Relaxed structures: Si7C

In Si7C, every C atom was replaced by Ge or Sn. Each began in the structure of Si7C, and the atoms and the lattice relaxed within its symmetry.

Si7C (I-42m), relaxed in LDA (Quantum ESPRESSO):
{"group": "I-42m", "cell": {"a": 5.135, "c": 10.154}, "sites": [["C", "2b", 0, 0, 0.5], ["Si", "2a", 0, 0, 0], ["Si", "4d", 0, 0.5, 0.25], ["Si", "8i", 0.2124, 0.2124, 0.3868]]}

Si7C (I-42m), relaxed in r2SCAN0 (VASP):
{"group": "I-42m", "cell": {"a": 5.148, "c": 10.203}, "sites": [["C", "2b", 0, 0, 0.5], ["Si", "2a", 0, 0, 0], ["Si", "4d", 0, 0.5, 0.25], ["Si", "8i", 0.2133, 0.2133, 0.3867]]}

Si7C (I-42m), relaxed in HSE06 (VASP):
{"group": "I-42m", "cell": {"a": 5.162, "c": 10.223}, "sites": [["C", "2b", 0, 0, 0.5], ["Si", "2a", 0, 0, 0], ["Si", "4d", 0, 0.5, 0.25], ["Si", "8i", 0.213, 0.213, 0.3867]]}

Si7Ge (I-42m), relaxed in r2SCAN0 (VASP):
{"group": "I-42m", "cell": {"a": 5.44, "c": 10.883}, "sites": [["Ge", "2b", 0, 0, 0.5], ["Si", "2a", 0, 0, 0], ["Si", "4d", 0, 0.5, 0.25], ["Si", "8i", 0.2466, 0.2466, 0.8738]]}

Si7Ge (I-42m), relaxed in HSE06 (VASP):
{"group": "I-42m", "cell": {"a": 5.46, "c": 10.922}, "sites": [["Ge", "2b", 0, 0, 0.5], ["Si", "2a", 0, 0, 0], ["Si", "4d", 0, 0.5, 0.25], ["Si", "8i", 0.2463, 0.2463, 0.8737]]}

Si7Sn (I-42m), relaxed in LDA (Quantum ESPRESSO):
{"group": "I-42m", "cell": {"a": 5.531, "c": 11.038}, "sites": [["Si", "2a", 0, 0, 0], ["Si", "4d", 0, 0.5, 0.25], ["Si", "8i", 0.2333, 0.2333, 0.8689], ["Sn", "2b", 0, 0, 0.5]]}

Si7Sn (I-42m), relaxed in r2SCAN0 (VASP):
{"group": "I-42m", "cell": {"a": 5.551, "c": 11.087}, "sites": [["Si", "2a", 0, 0, 0], ["Si", "4d", 0, 0.5, 0.25], ["Si", "8i", 0.2337, 0.2337, 0.8691], ["Sn", "2b", 0, 0, 0.5]]}

Si7Sn (I-42m), relaxed in HSE06 (VASP):
{"group": "I-42m", "cell": {"a": 5.567, "c": 11.117}, "sites": [["Si", "2a", 0, 0, 0], ["Si", "4d", 0, 0.5, 0.25], ["Si", "8i", 0.2334, 0.2334, 0.869], ["Sn", "2b", 0, 0, 0.5]]}
